HfZrTi3N5 (R3m)

The starting structure is that of TiN (Fm-3m), with 1/5 of the Ti replaced by Hf and 1/5 of the Ti replaced by Zr in one ordered arrangement.

How was it computed?
We optimised the atoms and lattice with plane-wave r2SCAN in our DFT code, keeping the symmetry. For comparison we relaxed it with the machine-learned potential MACE-MPA-0, the hybrid HSE06 (our DFT code) and the hybrid HSE03 (our DFT code).

Computing times, on virtual CPUs of a shared Intel Xeon server
Method | k-points | One run
r2SCAN (our DFT code) | 12×12×12 | 1.9 min on 4 CPUs
r2SCAN (VASP) | 12×12×12 | not given
MS-PBEl (VASP) | 12×12×12 | not given
r2SCAN+SOC (our DFT code) | 12×12×12 | 2.4 min on 8 CPUs
HSE06 (our DFT code) | 11×11×11 | 90 s on 16 CPUs
HSE03 (our DFT code) | 11×11×11 | 98 s on 16 CPUs
MACE-MPA-0 | n/a | under 1 s on 1 CPU
One run is the wall time to compute the 10-atom cell from scratch, at fixed geometry with those k-points, plus any analysis of its bands, orbitals and charges, which differs between methods.

HSE06 tends to make a metal's bands too wide and its moments too large, so a GGA is often nearer to measurement. HSE03 tends to make a metal's bands too wide and its moments too large, so a GGA is often nearer to measurement. HSE03 is the screened hybrid HSE with about the range that was first printed for it, which is shorter than HSE06's. The density of states is a broadened average over interpolated bands, and can be 20% or more from the value at the Fermi level itself.

Where are the atoms?
data_HfZrTi3N5
_symmetry_space_group_name_H-M 'R3m'
_symmetry_Int_Tables_number 160
_cell_length_a 3.092
_cell_length_b 3.092
_cell_length_c 37.829
_cell_angle_alpha 90
_cell_angle_beta 90
_cell_angle_gamma 120
loop_
_atom_site_label
_atom_site_fract_x
_atom_site_fract_y
_atom_site_fract_z
N1 0 0 0.6981
N2 0 0 0.1059
N3 0 0 0.502
N4 0 0 0.8985
N5 0 0 0.2957
Ti1 0 0 0.8033
Ti2 0 0 0.2005
Ti3 0 0 0.5962
Zr1 0 0 0.4026
Hf1 0 0 0.9971

What is known of its stability?
At 0 K, PBEsol in our DFT code finds no imaginary vibration at the zone centre.

What does the calculation predict?
Method | Formation energy (eV/atom) | Bulk modulus (GPa) | Density of states within 0.4 eV of E_F (states/eV per atom)
r2SCAN | −1.896 | n/a | 0.38
MACE-MPA-0 | −1.755 | 261 | n/a
HSE06 | −1.780 | n/a | 0.31
HSE03 | n/a | n/a | 0.33